Relaxed structures: AuBiOS

One point defect at a time was put into AuBiOS: Bi-on-S antisite; H interstitial. The perfect cell has 32 atoms. Its lattice was held, and the atoms relaxed.

AuBiOS (Cmme), relaxed in PBEsol:
{"group": "Cmme", "cell": {"a": 5.62, "b": 5.628, "c": 9.081}, "sites": [["Au", "4c", 0, 0, 0], ["Bi", "4g", 0, 0.25, 0.3641], ["O", "4b", 0.25, 0, 0.5], ["S", "4g", 0, 0.25, 0.7899]]}

A neutral Bi-on-S antisite in AuBiOS (Cmme), 32-atom cell, relaxed in PBEsol:
{"group": "Fmm2", "cell": {"a": 11.239, "b": 11.256, "c": 18.162}, "sites": [["Au", "8c", 0, 0.1242, 0.8746], ["Au", "8c", 0, 0.1269, 0.3942], ["Au", "16e", 0.2482, 0.1249, 0.3731], ["Bi", "4a", 0, 0, 0.0574], ["Bi", "4a", 0, 0, 0.2715], ["Bi", "4a", 0, 0, 0.552], ["Bi", "8b", 0.25, 0.25, 0.0552], ["Bi", "8c", 0, 0.2468, 0.6904], ["Bi", "8d", 0.2431, 0, 0.6888], ["O", "16e", 0.1239, 0.1246, 0.6198], ["O", "16e", 0.1282, 0.1259, 0.1258], ["S", "4a", 0, 0, 0.7692], ["S", "8b", 0.25, 0.25, 0.2686], ["S", "8c", 0, 0.2297, 0.9875], ["S", "8d", 0.2463, 0, 0.9784]]}

A neutral Bi-on-S antisite in AuBiOS (Cmme), 32-atom cell, relaxed in r2SCAN:
{"group": "Fmm2", "cell": {"a": 11.278, "b": 11.329, "c": 18.474}, "sites": [["Au", "8d", 0.1243, 0, 0.8754], ["Au", "8d", 0.127, 0, 0.3569], ["Au", "16e", 0.125, 0.2487, 0.3767], ["Bi", "4a", 0, 0, 0.1952], ["Bi", "4a", 0, 0, 0.4777], ["Bi", "4a", 0, 0, 0.6927], ["Bi", "8b", 0.25, 0.25, 0.1931], ["Bi", "8c", 0, 0.2445, 0.0625], ["Bi", "8d", 0.248, 0, 0.061], ["O", "16e", 0.1244, 0.1241, 0.1297], ["O", "16e", 0.126, 0.1282, 0.6248], ["S", "4a", 0, 0, 0.9801], ["S", "8b", 0.25, 0.25, 0.4806], ["S", "8c", 0, 0.2463, 0.7721], ["S", "8d", 0.2306, 0, 0.7633]]}

A neutral H interstitial in AuBiOS (Cmme), 32-atom cell, relaxed in PBEsol:
33
Lattice="5.6187 5.6279 0.1044 -5.6187 5.6279 -0.1044 5.45 0 9.1837" pbc="T T T"
Au -1.431 1.459 -0.026
Au -1.432 4.227 0.014
Au -1.432 7.029 0.014
Au -1.431 9.796 -0.026
S 1.345 2.814 1.913
S -1.465 5.628 1.914
S 1.345 8.442 1.913
S 4.155 5.628 2.014
Bi 1.336 5.628 3.316
Bi 4.133 2.834 3.351
Bi 6.931 5.628 3.42
Bi 4.133 8.421 3.351
O -0.099 4.214 4.512
O -0.099 7.042 4.512
O 2.697 1.414 4.564
O 2.692 4.218 4.573
O 5.524 4.218 4.626
O 2.692 7.038 4.573
O 5.524 7.038 4.626
O 2.697 9.842 4.564
Bi -1.529 5.628 5.662
Bi 1.278 2.814 5.775
Bi 1.278 8.442 5.775
Bi 4.087 5.628 5.858
S 4.056 2.893 7.242
S 1.263 5.628 7.188
S 4.056 8.363 7.242
S 6.847 5.628 7.292
H 9.642 5.628 8.294
Au 6.838 1.407 9.196
Au 6.818 4.221 9.196
Au 6.818 7.035 9.196
Au 6.838 9.849 9.196

A neutral H interstitial in AuBiOS (Cmme), 32-atom cell, relaxed in r2SCAN:
33
Lattice="5.6634 5.6389 0.1052 -5.6634 5.6389 -0.1052 5.4918 0 9.3406" pbc="T T T"
Au -1.449 4.232 0.022
Au -1.449 7.046 0.022
S 1.35 2.819 1.933
S -1.48 5.639 1.936
S 1.35 8.458 1.933
S 4.18 5.639 2.033
Bi 4.175 2.845 3.441
Bi 1.353 5.639 3.403
Bi 4.175 8.433 3.441
Bi 6.993 5.639 3.51
O 2.722 1.415 4.648
O -0.103 4.223 4.595
O -0.103 7.055 4.595
O 2.722 9.863 4.648
O 2.711 4.224 4.651
O 5.572 4.224 4.703
O 2.711 7.053 4.651
O 5.572 7.054 4.703
Bi -1.537 5.639 5.743
Bi 1.294 2.82 5.844
Bi 1.294 8.458 5.844
Bi 4.123 5.639 5.942
S 1.281 5.639 7.32
S 4.084 2.92 7.372
S 6.889 5.639 7.425
S 4.084 8.358 7.372
H 9.728 5.639 8.441
Au 4.044 1.461 9.291
Au 4.044 9.816 9.291
Au 6.885 1.409 9.351
Au 6.865 4.229 9.351
Au 6.865 7.048 9.351
Au 6.885 9.869 9.351
